Relaxed structures: ZrHfS3Te

In ZrHfS3Te, every Hf atom was replaced by V, Nb, Mo or Pt. Each began in the structure of ZrHfS3Te, and the atoms and the lattice relaxed within its symmetry.

ZrHfS3Te (P3m1), relaxed in vdW-DF2 (VASP):
{"group": "P3m1", "cell": {"a": 3.841, "c": 12.823}, "sites": [["Hf", "1b", "1/3", "2/3", 0.1355], ["S", "1a", 0, 0, 0.2444], ["S", "1c", "2/3", "1/3", 0.026], ["S", "1c", "2/3", "1/3", 0.4938], ["Te", "1b", "1/3", "2/3", 0.7528], ["Zr", "1a", 0, 0, 0.5976]]}

ZrVS3Te (P3m1), spin-polarized, unstable to distortion according to a learned potential, relaxed in rVV10 (our DFT code):
{"group": "P3m1", "cell": {"a": 3.583, "c": 12.206}, "sites": [["S", "1a", 0, 0, 0.2406], ["S", "1c", "2/3", "1/3", 0.0244], ["S", "1c", "2/3", "1/3", 0.4809], ["Te", "1b", "1/3", "2/3", 0.7712], ["V", "1b", "1/3", "2/3", 0.1335], ["Zr", "1a", 0, 0, 0.5994]]}

ZrVS3Te (P3m1), spin-polarized, unstable to distortion according to a learned potential, relaxed in LDA (VASP):
{"group": "P3m1", "cell": {"a": 3.424, "c": 11.965}, "sites": [["S", "1a", 0, 0, 0.2426], ["S", "1c", "2/3", "1/3", 0.0215], ["S", "1c", "2/3", "1/3", 0.4761], ["Te", "1b", "1/3", "2/3", 0.7764], ["V", "1b", "1/3", "2/3", 0.1328], ["Zr", "1a", 0, 0, 0.6006]]}

ZrVS3Te (P3m1), spin-polarized, unstable to distortion according to a learned potential, relaxed in vdW-DF2 (VASP):
{"group": "P3m1", "cell": {"a": 3.706, "c": 12.525}, "sites": [["S", "1a", 0, 0, 0.2377], ["S", "1c", "2/3", "1/3", 0.0298], ["S", "1c", "2/3", "1/3", 0.4869], ["Te", "1b", "1/3", "2/3", 0.763], ["V", "1b", "1/3", "2/3", 0.1346], ["Zr", "1a", 0, 0, 0.598]]}

ZrNbS3Te (P3m1), relaxed in r2SCAN+rVV10 (our DFT code):
{"group": "P3m1", "cell": {"a": 3.585, "c": 12.524}, "sites": [["Nb", "1b", "1/3", "2/3", 0.1333], ["S", "1a", 0, 0, 0.248], ["S", "1c", "2/3", "1/3", 0.0183], ["S", "1c", "2/3", "1/3", 0.4877], ["Te", "1b", "1/3", "2/3", 0.7619], ["Zr", "1a", 0, 0, 0.6007]]}

ZrNbS3Te (P3m1), relaxed in rVV10 (our DFT code):
{"group": "P3m1", "cell": {"a": 3.617, "c": 12.511}, "sites": [["Nb", "1b", "1/3", "2/3", 0.1339], ["S", "1a", 0, 0, 0.2503], ["S", "1c", "2/3", "1/3", 0.0169], ["S", "1c", "2/3", "1/3", 0.4852], ["Te", "1b", "1/3", "2/3", 0.7642], ["Zr", "1a", 0, 0, 0.5995]]}

ZrNbS3Te (P3m1), relaxed in LDA (VASP):
{"group": "P3m1", "cell": {"a": 3.474, "c": 12.257}, "sites": [["Nb", "1b", "1/3", "2/3", 0.1331], ["S", "1a", 0, 0, 0.2526], ["S", "1c", "2/3", "1/3", 0.0134], ["S", "1c", "2/3", "1/3", 0.4813], ["Te", "1b", "1/3", "2/3", 0.7691], ["Zr", "1a", 0, 0, 0.6005]]}

ZrNbS3Te (P3m1), relaxed in vdW-DF2 (VASP):
{"group": "P3m1", "cell": {"a": 3.727, "c": 12.886}, "sites": [["Nb", "1b", "1/3", "2/3", 0.1348], ["S", "1a", 0, 0, 0.2463], ["S", "1c", "2/3", "1/3", 0.0229], ["S", "1c", "2/3", "1/3", 0.4904], ["Te", "1b", "1/3", "2/3", 0.7574], ["Zr", "1a", 0, 0, 0.5983]]}

ZrMoS3Te (P3m1), unstable to distortion according to a learned potential, relaxed in r2SCAN+rVV10 (our DFT code):
{"group": "P3m1", "cell": {"a": 3.51, "c": 12.439}, "sites": [["Mo", "1b", "1/3", "2/3", 0.1325], ["S", "1a", 0, 0, 0.2452], ["S", "1c", "2/3", "1/3", 0.0192], ["S", "1c", "2/3", "1/3", 0.484], ["Te", "1b", "1/3", "2/3", 0.7677], ["Zr", "1a", 0, 0, 0.6014]]}

ZrMoS3Te (P3m1), unstable to distortion according to a learned potential, relaxed in rVV10 (our DFT code):
{"group": "P3m1", "cell": {"a": 3.55, "c": 12.444}, "sites": [["Mo", "1b", "1/3", "2/3", 0.1333], ["S", "1a", 0, 0, 0.2475], ["S", "1c", "2/3", "1/3", 0.0184], ["S", "1c", "2/3", "1/3", 0.4817], ["Te", "1b", "1/3", "2/3", 0.7692], ["Zr", "1a", 0, 0, 0.5999]]}

ZrMoS3Te (P3m1), unstable to distortion according to a learned potential, relaxed in LDA (VASP):
{"group": "P3m1", "cell": {"a": 3.412, "c": 12.131}, "sites": [["Mo", "1b", "1/3", "2/3", 0.1321], ["S", "1a", 0, 0, 0.2496], ["S", "1c", "2/3", "1/3", 0.0142], ["S", "1c", "2/3", "1/3", 0.4778], ["Te", "1b", "1/3", "2/3", 0.7749], ["Zr", "1a", 0, 0, 0.6015]]}

ZrMoS3Te (P3m1), unstable to distortion according to a learned potential, relaxed in vdW-DF2 (VASP):
{"group": "P3m1", "cell": {"a": 3.682, "c": 12.779}, "sites": [["Mo", "1b", "1/3", "2/3", 0.1344], ["S", "1a", 0, 0, 0.2437], ["S", "1c", "2/3", "1/3", 0.0243], ["S", "1c", "2/3", "1/3", 0.4881], ["Te", "1b", "1/3", "2/3", 0.7607], ["Zr", "1a", 0, 0, 0.5987]]}

ZrPtS3Te (P3m1), relaxed in r2SCAN+rVV10 (our DFT code):
{"group": "P3m1", "cell": {"a": 3.653, "c": 11.803}, "sites": [["Pt", "1b", "1/3", "2/3", 0.1338], ["S", "1a", 0, 0, 0.2332], ["S", "1c", "2/3", "1/3", 0.0339], ["S", "1c", "2/3", "1/3", 0.4819], ["Te", "1b", "1/3", "2/3", 0.7677], ["Zr", "1a", 0, 0, 0.5996]]}

ZrPtS3Te (P3m1), relaxed in rVV10 (our DFT code):
{"group": "P3m1", "cell": {"a": 3.707, "c": 11.726}, "sites": [["Pt", "1b", "1/3", "2/3", 0.1346], ["S", "1a", 0, 0, 0.2369], ["S", "1c", "2/3", "1/3", 0.0317], ["S", "1c", "2/3", "1/3", 0.4794], ["Te", "1b", "1/3", "2/3", 0.7696], ["Zr", "1a", 0, 0, 0.5978]]}

ZrPtS3Te (P3m1), relaxed in LDA (VASP):
{"group": "P3m1", "cell": {"a": 3.609, "c": 11.345}, "sites": [["Pt", "1b", "1/3", "2/3", 0.1335], ["S", "1a", 0, 0, 0.2361], ["S", "1c", "2/3", "1/3", 0.0304], ["S", "1c", "2/3", "1/3", 0.4769], ["Te", "1b", "1/3", "2/3", 0.7739], ["Zr", "1a", 0, 0, 0.5991]]}

ZrPtS3Te (P3m1), relaxed in vdW-DF2 (VASP):
{"group": "P3m1", "cell": {"a": 3.802, "c": 12.225}, "sites": [["Pt", "1b", "1/3", "2/3", 0.1351], ["S", "1a", 0, 0, 0.2346], ["S", "1c", "2/3", "1/3", 0.0351], ["S", "1c", "2/3", "1/3", 0.4864], ["Te", "1b", "1/3", "2/3", 0.7614], ["Zr", "1a", 0, 0, 0.5974]]}

ZrPtS3Te (P3m1), held on the lattice of ZrHfS3Te, relaxed in r2SCAN+rVV10 (our DFT code):
{"group": "P3m1", "cell": {"a": 3.724, "c": 12.443}, "sites": [["Pt", "1b", "1/3", "2/3", 0.1313], ["S", "1a", 0, 0, 0.2234], ["S", "1c", "2/3", "1/3", 0.039], ["S", "1c", "2/3", "1/3", 0.4941], ["Te", "1b", "1/3", "2/3", 0.7597], ["Zr", "1a", 0, 0, 0.6026]]}

ZrPtS3Te (P3m1), held on the lattice of ZrHfS3Te, relaxed in rVV10 (our DFT code):
{"group": "P3m1", "cell": {"a": 3.753, "c": 12.397}, "sites": [["Pt", "1b", "1/3", "2/3", 0.1331], ["S", "1a", 0, 0, 0.229], ["S", "1c", "2/3", "1/3", 0.0371], ["S", "1c", "2/3", "1/3", 0.4896], ["Te", "1b", "1/3", "2/3", 0.7615], ["Zr", "1a", 0, 0, 0.5998]]}

ZrPtS3Te (P3m1), held on the lattice of ZrHfS3Te, relaxed in LDA (VASP):
{"group": "P3m1", "cell": {"a": 3.629, "c": 12.151}, "sites": [["Pt", "1b", "1/3", "2/3", 0.1289], ["S", "1a", 0, 0, 0.2242], ["S", "1c", "2/3", "1/3", 0.0334], ["S", "1c", "2/3", "1/3", 0.4912], ["Te", "1b", "1/3", "2/3", 0.7679], ["Zr", "1a", 0, 0, 0.6044]]}

ZrPtS3Te (P3m1), held on the lattice of ZrHfS3Te, relaxed in vdW-DF2 (VASP):
{"group": "P3m1", "cell": {"a": 3.841, "c": 12.826}, "sites": [["Pt", "1b", "1/3", "2/3", 0.1347], ["S", "1a", 0, 0, 0.2289], ["S", "1c", "2/3", "1/3", 0.0402], ["S", "1c", "2/3", "1/3", 0.4939], ["Te", "1b", "1/3", "2/3", 0.7542], ["Zr", "1a", 0, 0, 0.5982]]}
